Relaxed structures: Mg2Cd3Se2Te3

One point defect at a time was put into Mg2Cd3Se2Te3: Mg vacancy (next to 3 Se and 1 Te); Li interstitial. The perfect cell has 30 atoms. Its lattice was held, and the atoms relaxed.

A neutral Mg vacancy (next to 3 Se and 1 Te) in Mg2Cd3Se2Te3 (Cm), 30-atom cell, relaxed in r2SCAN:
29
Lattice="7.4283 -6.7201 -0.0205 7.4283 6.7201 -0.0205 -5.4287 0 9.5023" pbc="T T T"
Te 8.182 0 1.336
Te 8.168 -4.47 1.401
Te 8.168 4.47 1.401
Mg 10.89 0 2.12
Mg 3.461 -2.213 2.18
Mg 3.461 2.213 2.18
Se 3.989 -4.491 3.388
Se 3.972 0 3.361
Se 3.989 4.491 3.388
Cd 6.552 0 3.669
Cd 6.632 -4.561 3.806
Cd 6.632 4.561 3.806
Te 7.448 -2.225 5.217
Te 7.448 2.225 5.217
Te 0.261 0 5.287
Mg 2.833 -4.47 5.74
Mg 2.833 4.47 5.74
Se 3.278 -2.241 6.896
Se 10.774 0 6.936
Se 3.278 2.241 6.896
Cd 5.801 -2.244 7.537
Cd -1.46 0 7.508
Cd 5.801 2.244 7.537
Te -0.752 -2.24 9.109
Te 6.668 0 9.077
Te -0.752 2.24 9.109
Cd 2.089 -2.262 9.211
Cd 2.089 2.262 9.211
Cd 9.51 0 9.29

A neutral Mg vacancy (next to 3 Se and 1 Te) in Mg2Cd3Se2Te3 (Cm), 30-atom cell, relaxed in PBEsol:
29
Lattice="7.36 -6.6917 -0.0204 7.36 6.6917 -0.0204 -5.3789 0 9.4328" pbc="T T T"
Te 8.074 0 1.328
Te 8.085 -4.449 1.382
Te 8.085 4.449 1.382
Mg 10.784 0 2.103
Mg 3.442 -2.196 2.162
Mg 3.442 2.196 2.162
Se 3.968 -4.471 3.369
Se 3.91 0 3.395
Se 3.968 4.471 3.369
Cd 6.482 0 3.658
Cd 6.588 -4.554 3.786
Cd 6.588 4.554 3.786
Te 7.373 -2.219 5.173
Te 0.315 0 5.244
Te 7.373 2.219 5.173
Mg 2.815 -4.432 5.722
Mg 2.815 4.432 5.722
Se 3.226 -2.169 6.835
Se 3.226 2.169 6.835
Se 10.684 0 6.901
Cd -1.426 0 7.429
Cd 5.737 -2.235 7.473
Cd 5.737 2.235 7.473
Te -0.748 -2.232 9.015
Te 6.6 0 8.987
Te -0.748 2.232 9.015
Cd 2.068 -2.253 9.149
Cd 2.068 2.253 9.149
Cd 9.417 0 9.231

A neutral Li interstitial in Mg2Cd3Se2Te3 (Cm), 30-atom cell, relaxed in r2SCAN:
31
Lattice="7.4283 -6.7201 -0.0205 7.4283 6.7201 -0.0205 -5.4287 0 9.5023" pbc="T T T"
Li 2.712 0 0.619
Te 8.239 -4.502 1.302
Te 8.239 4.502 1.302
Te 8.181 0 1.352
Mg 10.831 0 2.174
Mg 3.467 -2.411 2.252
Mg 3.467 2.411 2.252
Se 3.925 0 3.258
Se 4.025 -4.561 3.474
Se 4.025 4.561 3.474
Cd 6.706 -4.451 3.694
Cd 6.598 0 3.685
Cd 6.706 4.451 3.694
Te 0.14 0 5.149
Te 7.459 -2.216 5.233
Te 7.459 2.216 5.233
Mg 2.874 0 5.645
Mg 2.793 -4.521 5.747
Mg 2.793 4.521 5.747
Se 3.315 -2.243 6.891
Se 3.315 2.243 6.891
Se 10.803 0 7.006
Cd -1.385 0 7.447
Cd 5.885 -2.296 7.576
Cd 5.885 2.296 7.576
Te 6.501 0 9.12
Te -0.784 -2.209 9.197
Cd 9.259 0 9.208
Te -0.784 2.209 9.197
Cd 2.074 -2.221 9.251
Cd 2.074 2.221 9.251

A neutral Li interstitial in Mg2Cd3Se2Te3 (Cm), 30-atom cell, relaxed in PBEsol:
31
Lattice="7.36 -6.6917 -0.0204 7.36 6.6917 -0.0204 -5.3789 0 9.4328" pbc="T T T"
Li 2.674 0 0.571
Te 8.146 -4.48 1.288
Te 8.096 0 1.332
Te 8.146 4.48 1.288
Mg 3.434 -2.405 2.236
Mg 10.738 0 2.153
Mg 3.434 2.405 2.236
Se 3.891 0 3.216
Se 4.007 -4.547 3.457
Se 4.007 4.547 3.457
Cd 6.532 0 3.647
Cd 6.658 -4.431 3.674
Cd 6.658 4.431 3.674
Te 0.14 0 5.105
Te 7.381 -2.197 5.183
Te 7.381 2.197 5.183
Mg 2.866 0 5.608
Mg 2.769 -4.511 5.723
Mg 2.769 4.511 5.723
Se 3.281 -2.236 6.858
Se 3.281 2.236 6.858
Se -4.005 0 7.037
Cd -1.354 0 7.399
Cd 5.832 -2.29 7.513
Cd 5.832 2.29 7.513
Te 6.432 0 9.027
Te -0.778 -2.204 9.114
Te -0.778 2.204 9.114
Cd 2.048 -2.213 9.192
Cd 9.165 0 9.167
Cd 2.048 2.213 9.192
